Relaxed structures: NiTi

The outermost plane of Ni on both faces of a (010) film of NiTi was replaced by Co, Pd or Pt. The film has 10 atoms in its cell. They relaxed, at the in-plane lattice that an earlier step gave it.

A (010) film of NiTi, about 10 Å thick, relaxed in PBEsol (VASP):
10
Lattice="4.7583 -0.0479 0 -0.6419 2.8019 0 0 0 20.9568" pbc="T T F"
Ti 3.329 1.683 6.598
Ni 0.948 2.602 6.568
Ni 3.159 0.164 8.496
Ti 0.777 1.04 8.462
Ti 3.362 1.724 10.478
Ni 0.984 2.606 10.478
Ni 3.159 0.164 12.461
Ti 0.777 1.04 12.495
Ti 3.329 1.683 14.359
Ni 0.948 2.602 14.388

A (010) film of NiTi, about 10 Å thick, relaxed in rev-vdW-DF2 (CP2K):
10
Lattice="4.7583 -0.0479 0 -0.6419 2.8019 0 0 0 20.9568" pbc="T T F"
Ti 3.326 1.683 6.532
Ni 0.932 2.598 6.513
Ti 0.781 1.043 8.438
Ni 3.169 0.166 8.468
Ti 3.37 1.724 10.478
Ni 0.983 2.604 10.478
Ni 3.169 0.166 12.489
Ti 0.781 1.043 12.519
Ti 3.326 1.683 14.425
Ni 0.932 2.598 14.444

A (010) film of NiTi, about 10 Å thick, with Co for the outermost Ni, relaxed in PBEsol (VASP):
10
Lattice="4.7583 -0.0479 0 -0.6419 2.8019 0 0 0 20.8207" pbc="T T F"
Ti 3.288 1.676 6.519
Co 0.922 2.6 6.533
Ti 0.802 1.049 8.342
Ni 3.185 0.166 8.44
Ti 3.38 1.714 10.41
Ni 0.998 2.61 10.41
Ni 3.185 0.166 12.38
Ti 0.802 1.049 12.479
Ti 3.288 1.676 14.302
Co 0.922 2.6 14.288

A (010) film of NiTi, about 10 Å thick, with Co for the outermost Ni, relaxed in rev-vdW-DF2 (CP2K):
10
Lattice="4.7583 -0.0479 0 -0.6419 2.8019 0 0 0 20.8207" pbc="T T F"
Ti 3.299 1.682 6.461
Co 0.911 2.597 6.481
Ti 0.8 1.05 8.321
Ni 3.191 0.168 8.419
Ti 3.381 1.712 10.41
Ni 0.989 2.603 10.41
Ni 3.191 0.168 12.401
Ti 0.8 1.05 12.5
Co 0.911 2.597 14.339
Ti 3.299 1.682 14.359

A (010) film of NiTi, about 10 Å thick, with Pd for the outermost Ni, relaxed in PBEsol (VASP):
10
Lattice="4.7583 -0.0479 0 -0.6419 2.8019 0 0 0 20.8207" pbc="T T F"
Pd 0.928 2.615 6.276
Ti 3.37 1.684 6.483
Ni 3.152 0.16 8.411
Ti 0.765 1.025 8.449
Ti 3.357 1.736 10.41
Ni 0.985 2.603 10.41
Ni 3.152 0.16 12.409
Ti 0.765 1.025 12.372
Ti 3.37 1.684 14.337
Pd 0.928 2.615 14.544

A (010) film of NiTi, about 10 Å thick, with Pd for the outermost Ni, relaxed in rev-vdW-DF2 (CP2K):
10
Lattice="4.7583 -0.0479 0 -0.6419 2.8019 0 0 0 20.8207" pbc="T T F"
Pd 0.91 2.616 6.19
Ti 3.362 1.684 6.428
Ni 3.164 0.159 8.381
Ti 0.772 1.028 8.423
Ti 3.367 1.733 10.41
Ni 0.988 2.602 10.41
Ni 3.164 0.159 12.44
Ti 0.772 1.028 12.398
Ti 3.362 1.684 14.393
Pd 0.91 2.616 14.631

A (010) film of NiTi, about 10 Å thick, with Pt for the outermost Ni, relaxed in PBEsol (VASP):
10
Lattice="4.7583 -0.0479 0 -0.6419 2.8019 0 0 0 20.8207" pbc="T T F"
Pt 0.922 2.612 6.319
Ti 3.361 1.665 6.412
Ni 3.172 0.167 8.424
Ti 0.765 1.041 8.446
Ti 3.351 1.729 10.41
Ni 0.979 2.607 10.41
Ni 3.172 0.167 12.396
Ti 0.765 1.041 12.375
Ti 3.361 1.665 14.409
Pt 0.922 2.612 14.502

A (010) film of NiTi, about 10 Å thick, with Pt for the outermost Ni, relaxed in rev-vdW-DF2 (CP2K):
10
Lattice="4.7583 -0.0479 0 -0.6419 2.8019 0 0 0 20.8207" pbc="T T F"
Pt 0.903 2.612 6.247
Ti 3.352 1.661 6.35
Ni 3.188 0.166 8.389
Ti 0.77 1.045 8.42
Ti 3.36 1.73 10.41
Ni 0.985 2.607 10.41
Ni 3.188 0.166 12.432
Ti 0.77 1.045 12.4
Ti 3.352 1.661 14.47
Pt 0.903 2.612 14.574
